Relaxed structures: Mg2Cd3S3Se2

In Mg2Cd3S3Se2, one S atom in 9 (next to 1 Cd and 3 Mg) was replaced by N or P. All runs used one cell of 30 atoms, in which the atoms and the lattice relaxed.

Mg2Cd3S3Se2 (Cm), relaxed in r2SCAN:
{"group": "Cm", "cell": {"a": 7.213, "b": 4.164, "c": 17.25, "beta": 98.03}, "sites": [["Cd", "2a", 0.0013, 0, 0.0037], ["Cd", "2a", 0.0964, 0.5, 0.7892], ["Cd", "2a", 0.197, 0, 0.5909], ["Mg", "2a", 0.3, 0.5, 0.4001], ["Mg", "2a", 0.4047, 0, 0.2145], ["S", "2a", 0.0469, 0.5, 0.6405], ["S", "2a", 0.1472, 0, 0.4415], ["S", "2a", 0.2521, 0.5, 0.2565], ["Se", "2a", 0.3547, 0, 0.0639], ["Se", "2a", 0.4497, 0.5, 0.8491]]}

Mg2Cd3S3Se2 (Cm), relaxed in PBEsol:
{"group": "Cm", "cell": {"a": 7.178, "b": 4.144, "c": 17.106, "beta": 98.06}, "sites": [["Cd", "2a", 0.0011, 0, 0.0031], ["Cd", "2a", 0.0964, 0.5, 0.7892], ["Cd", "2a", 0.1972, 0, 0.5918], ["Mg", "2a", 0.3004, 0.5, 0.4011], ["Mg", "2a", 0.4046, 0, 0.2144], ["S", "2a", 0.0469, 0.5, 0.6405], ["S", "2a", 0.1475, 0, 0.4424], ["S", "2a", 0.252, 0.5, 0.2564], ["Se", "2a", 0.3543, 0, 0.0626], ["Se", "2a", 0.4495, 0.5, 0.8485]]}

Mg2Cd3S3Se2 (started in Cm), relaxed in HSE06:
{"group": "R3m", "cell": {"a": 4.171, "c": 51.259}, "sites": [["Cd", "3a", 0, 0, 0.4035], ["Cd", "3a", 0, 0, 0.8031], ["Cd", "3a", 0, 0, 0.9987], ["Mg", "3a", 0, 0, 0.2], ["Mg", "3a", 0, 0, 0.5952], ["S", "3a", 0, 0, 0.2479], ["S", "3a", 0, 0, 0.4532], ["S", "3a", 0, 0, 0.8529], ["Se", "3a", 0, 0, 0.0504], ["Se", "3a", 0, 0, 0.6454]]}

N substituting for S (next to 1 Cd and 3 Mg) in Mg2Cd3S3Se2 (Cm), 1 in 9, spin-polarized, relaxed in r2SCAN:
30
Lattice="-0.0013 -7.0967 -0.0048 -6.1453 -3.5495 0.0048 2.0679 -1.1939 -17.0248" pbc="T T T"
Cd -2.033 -8.293 -16.975
Cd 0.019 -4.739 -16.975
Cd -4.085 -4.739 -16.932
Se -4.079 -9.462 -15.866
Se -2.021 -5.931 -15.877
Se 0.008 -2.382 -15.866
Mg -4.082 -9.451 -13.235
Mg -2.015 -5.934 -13.242
Mg -0.003 -2.386 -13.235
S -4.08 -7.076 -12.573
S 0.042 -7.122 -12.575
S -2.059 -3.575 -12.573
Mg 0.314 -7.279 -10.067
Mg -4.079 -6.761 -10.068
Mg -2.331 -3.733 -10.068
S -2.032 -8.291 -9.556
N -4.077 -4.743 -9.568
S 0.018 -4.741 -9.556
Cd -4.095 -4.733 -7.396
Cd -2.044 -8.286 -7.064
Cd 0.007 -4.733 -7.064
S -4.092 -9.527 -6.179
S -2.092 -5.89 -6.187
S 0.058 -2.339 -6.179
Cd -4.107 -9.493 -3.698
Cd -2.069 -5.903 -3.705
Cd 0.021 -2.343 -3.698
Se -4.097 -7.116 -2.571
Se -0.02 -7.086 -2.551
Se -2.032 -3.54 -2.571

N substituting for S (next to 1 Cd and 3 Mg) in Mg2Cd3S3Se2 (Cm), 1 in 9, spin-polarized, relaxed in PBEsol:
30
Lattice="-0.0017 -7.0574 -0.0041 -6.111 -3.5301 0.0041 2.0535 -1.1856 -16.8914" pbc="T T T"
Cd -2.023 -8.247 -16.852
Cd 0.018 -4.712 -16.852
Cd -4.062 -4.713 -16.813
Se -4.058 -9.411 -15.758
Se -2.012 -5.897 -15.769
Se 0.008 -2.368 -15.758
Mg -4.067 -9.396 -13.129
Mg -2.012 -5.897 -13.137
Mg -0.009 -2.367 -13.129
S 0.031 -7.076 -12.472
S -4.064 -7.036 -12.469
S -2.051 -3.55 -12.469
Mg 0.31 -7.237 -9.972
Mg -4.063 -6.718 -9.969
Mg -2.327 -3.71 -9.969
S -2.026 -8.242 -9.48
N -4.061 -4.713 -9.469
S 0.012 -4.712 -9.48
Cd -4.067 -4.71 -7.325
Cd -2.032 -8.24 -7.005
Cd 0.007 -4.707 -7.005
S -4.068 -9.472 -6.134
S -2.075 -5.86 -6.136
S 0.056 -2.329 -6.134
Cd -4.081 -9.44 -3.674
Cd -2.052 -5.874 -3.675
Cd 0.022 -2.333 -3.674
Se -4.071 -7.078 -2.561
Se -2.018 -3.522 -2.561
Se -0.014 -7.05 -2.541

N substituting for S (next to 1 Cd and 3 Mg) in Mg2Cd3S3Se2 (Cm), 1 in 9, spin-polarized, relaxed in HSE06:
30
Lattice="0.0002 -7.0864 0.0005 -6.1371 -3.543 -0.0005 2.0434 -1.1797 -17.1083" pbc="T T T"
Cd -2.047 -8.27 -17.061
Cd 0.001 -4.722 -17.061
Cd -4.096 -4.722 -17.027
Se -2.038 -5.909 -15.951
Se -4.093 -9.437 -15.942
Se -0.011 -2.366 -15.942
Mg -4.092 -9.429 -13.287
Mg -2.029 -5.915 -13.293
Mg -0.018 -2.371 -13.287
S -4.091 -7.057 -12.637
S 0.023 -7.1 -12.636
S -2.071 -3.558 -12.637
Mg 0.313 -7.267 -10.125
Mg -4.091 -6.724 -10.126
Mg -2.359 -3.724 -10.126
S -2.047 -8.267 -9.597
N -4.093 -4.723 -9.61
S -0.001 -4.723 -9.597
Cd -4.092 -4.724 -7.461
Cd -2.048 -8.267 -7.11
Cd -0.001 -4.723 -7.11
S -4.094 -9.505 -6.201
S -2.095 -5.877 -6.2
S 0.047 -2.332 -6.201
Cd -4.099 -9.475 -3.729
Cd -2.062 -5.896 -3.728
Cd 0.019 -2.342 -3.729
Se -4.094 -7.103 -2.577
Se -0.017 -7.077 -2.554
Se -2.033 -3.533 -2.577

P substituting for S (next to 1 Cd and 3 Mg) in Mg2Cd3S3Se2 (Cm), 1 in 9, spin-polarized, relaxed in r2SCAN:
30
Lattice="-0.0003 -7.2517 -0.0443 -6.28 -3.6261 0.0443 2.274 -1.3129 -17.0131" pbc="T T T"
Cd -1.904 -8.562 -16.93
Cd -3.999 -4.943 -16.914
Cd 0.182 -4.948 -16.93
Se -3.991 -9.79 -15.928
Se -1.9 -6.155 -15.904
Se 0.203 -2.527 -15.928
Mg -3.968 -9.807 -13.353
Mg 0.229 -2.538 -13.353
Mg -1.872 -6.171 -13.321
S -3.968 -7.399 -12.67
S -1.857 -3.742 -12.67
S 0.241 -7.391 -12.612
Mg -4.008 -7.428 -10.213
Mg -1.851 -3.693 -10.213
Mg 0.113 -7.317 -10.135
S -1.919 -8.569 -9.502
P -3.919 -4.989 -9.503
S 0.181 -4.931 -9.502
Cd -2.143 -8.452 -6.969
Cd -4.33 -4.752 -6.978
Cd -0.033 -4.796 -6.969
S -2.174 -5.997 -6.21
S -4.226 -9.634 -6.089
S -0.05 -2.401 -6.089
Cd -2.141 -6.016 -3.659
Cd -4.21 -9.651 -3.553
Cd -0.027 -2.406 -3.553
Se -4.189 -7.231 -2.563
Se -0.044 -7.226 -2.636
Se -2.113 -3.635 -2.563

P substituting for S (next to 1 Cd and 3 Mg) in Mg2Cd3S3Se2 (Cm), 1 in 9, spin-polarized, relaxed in PBEsol:
30
Lattice="0.0029 -7.1922 -0.0325 -6.2301 -3.5935 0.0325 2.2104 -1.2762 -16.9173" pbc="T T T"
Cd -1.935 -8.464 -16.843
Cd -4.013 -4.874 -16.843
Cd 0.135 -4.878 -16.843
Se -4.008 -9.68 -15.848
Se -1.936 -6.072 -15.828
Se 0.152 -2.475 -15.848
Mg -3.998 -9.695 -13.25
Mg -1.927 -6.078 -13.22
Mg 0.17 -2.476 -13.25
S -3.999 -7.305 -12.605
S 0.16 -7.283 -12.567
S -1.9 -3.67 -12.605
Mg -4.037 -7.308 -10.128
Mg 0.097 -7.246 -10.071
Mg -1.917 -3.636 -10.128
P -3.976 -4.895 -9.472
S -1.956 -8.457 -9.436
S 0.119 -4.863 -9.436
Cd -4.237 -4.744 -6.995
Cd -2.097 -8.388 -6.928
Cd -0.011 -4.775 -6.928
S -4.168 -9.572 -6.058
S -2.118 -5.968 -6.129
S -0.021 -2.39 -6.058
Cd -4.158 -9.576 -3.568
Cd -2.102 -5.977 -3.633
Cd -0.014 -2.397 -3.568
Se -0.019 -7.179 -2.604
Se -4.149 -7.177 -2.544
Se -2.086 -3.604 -2.544

P substituting for S (next to 1 Cd and 3 Mg) in Mg2Cd3S3Se2 (Cm), 1 in 9, spin-polarized, relaxed in HSE06:
30
Lattice="-0.0003 -7.2631 -0.043 -6.2899 -3.6319 0.043 2.272 -1.3117 -17.0352" pbc="T T T"
Cd -1.914 -8.572 -16.952
Cd 0.177 -4.952 -16.952
Cd -4.01 -4.948 -16.929
Se -4.004 -9.8 -15.952
Se 0.195 -2.527 -15.952
Se -1.907 -6.163 -15.929
Mg -3.979 -9.819 -13.374
Mg 0.224 -2.539 -13.374
Mg -1.878 -6.179 -13.342
S -3.979 -7.409 -12.692
S -1.864 -3.745 -12.692
S 0.238 -7.401 -12.624
Mg -4.021 -7.44 -10.238
Mg 0.09 -7.315 -10.153
Mg -1.858 -3.692 -10.238
S -1.932 -8.578 -9.513
P -3.922 -4.999 -9.515
S 0.173 -4.933 -9.513
Cd -2.146 -8.463 -6.974
Cd -4.332 -4.762 -6.968
Cd -0.034 -4.805 -6.974
S -2.173 -6.009 -6.209
S -4.234 -9.647 -6.099
S -0.053 -2.404 -6.099
Cd -4.218 -9.667 -3.557
Cd -2.138 -6.029 -3.649
Cd -0.027 -2.409 -3.557
Se -4.197 -7.244 -2.57
Se -0.039 -7.241 -2.633
Se -2.116 -3.638 -2.57
